Relaxed structures: Nb6Pt7

In Nb6Pt7, every Pt atom was replaced by Co, Cu or Zn. Each began in the structure of Nb6Pt7, and the atoms and the lattice relaxed within its symmetry.

Nb6Pt7 (R-3m), relaxed in HSE06:
{"group": "R-3m", "cell": {"a": 5.198, "c": 27.426}, "sites": [["Nb", "6c", 0, 0, 0.1673], ["Nb", "6c", 0, 0, 0.3474], ["Nb", "6c", 0, 0, 0.4539], ["Pt", "3a", 0, 0, 0], ["Pt", "18h", 0.0008, 0.5004, 0.4141]]}

Nb6Co7 (R-3m), spin-polarized, relaxed in r2SCAN:
{"group": "R-3m", "cell": {"a": 4.868, "c": 26.423}, "sites": [["Co", "3a", 0, 0, 0], ["Co", "18h", 0.003, 0.5015, 0.4085], ["Nb", "6c", 0, 0, 0.1674], ["Nb", "6c", 0, 0, 0.3469], ["Nb", "6c", 0, 0, 0.4504]]}

Nb6Co7 (R-3m), spin-polarized, relaxed in HSE06:
{"group": "R-3m", "cell": {"a": 4.991, "c": 25.975}, "sites": [["Co", "3a", 0, 0, 0], ["Co", "18h", 0.0045, 0.5023, 0.4088], ["Nb", "6c", 0, 0, 0.1645], ["Nb", "6c", 0, 0, 0.3448], ["Nb", "6c", 0, 0, 0.4503]]}

Nb6Cu7 (R-3m), relaxed in PBEsol:
{"group": "R-3m", "cell": {"a": 4.906, "c": 26.392}, "sites": [["Cu", "3a", 0, 0, 0], ["Cu", "18h", 0.0019, 0.5009, 0.4085], ["Nb", "6c", 0, 0, 0.1688], ["Nb", "6c", 0, 0, 0.3479], ["Nb", "6c", 0, 0, 0.4539]]}

Nb6Cu7 (R-3m), relaxed in HSE06:
{"group": "R-3m", "cell": {"a": 4.957, "c": 26.73}, "sites": [["Cu", "3a", 0, 0, 0], ["Cu", "18h", 0.0007, 0.5003, 0.4086], ["Nb", "6c", 0, 0, 0.1713], ["Nb", "6c", 0, 0, 0.3435], ["Nb", "6c", 0, 0, 0.4544]]}

Nb6Zn7 (R-3m), relaxed in r2SCAN:
{"group": "R-3m", "cell": {"a": 5.05, "c": 27.266}, "sites": [["Nb", "6c", 0, 0, 0.1649], ["Nb", "6c", 0, 0, 0.3509], ["Nb", "6c", 0, 0, 0.4554], ["Zn", "3a", 0, 0, 0], ["Zn", "18h", 0.0052, 0.5026, 0.4086]]}

Nb6Zn7 (R-3m), relaxed in PBEsol:
{"group": "R-3m", "cell": {"a": 5.013, "c": 27.079}, "sites": [["Nb", "6c", 0, 0, 0.165], ["Nb", "6c", 0, 0, 0.3508], ["Nb", "6c", 0, 0, 0.4554], ["Zn", "3a", 0, 0, 0], ["Zn", "18h", 0.0051, 0.5025, 0.4087]]}

Nb6Zn7 (R-3m), relaxed in HSE06:
{"group": "R-3m", "cell": {"a": 5.064, "c": 27.318}, "sites": [["Nb", "6c", 0, 0, 0.1646], ["Nb", "6c", 0, 0, 0.3508], ["Nb", "6c", 0, 0, 0.4558], ["Zn", "3a", 0, 0, 0], ["Zn", "18h", 0.0055, 0.5028, 0.4088]]}

Nb6Cu7 (R-3m), held on the lattice of Nb6Pt7, spin-polarized, relaxed in r2SCAN:
{"group": "R-3m", "cell": {"a": 5.219, "c": 27.535}, "sites": [["Cu", "3a", 0, 0, 0], ["Cu", "18h", 0.0013, 0.5007, 0.4089], ["Nb", "6c", 0, 0, 0.17], ["Nb", "6c", 0, 0, 0.3483], ["Nb", "6c", 0, 0, 0.4545]]}

Nb6Cu7 (R-3m), held on the lattice of Nb6Pt7, spin-polarized, relaxed in PBEsol:
{"group": "R-3m", "cell": {"a": 5.189, "c": 27.358}, "sites": [["Cu", "3a", 0, 0, 0], ["Cu", "18h", 0.0024, 0.5012, 0.4089], ["Nb", "6c", 0, 0, 0.1706], ["Nb", "6c", 0, 0, 0.3459], ["Nb", "6c", 0, 0, 0.4544]]}

Nb6Cu7 (R-3m), held on the lattice of Nb6Pt7, spin-polarized, relaxed in HSE06:
{"group": "R-3m", "cell": {"a": 5.197, "c": 27.426}, "sites": [["Cu", "3a", 0, 0, 0], ["Cu", "18h", 0.0016, 0.5008, 0.409], ["Nb", "6c", 0, 0, 0.1709], ["Nb", "6c", 0, 0, 0.3492], ["Nb", "6c", 0, 0, 0.4555]]}
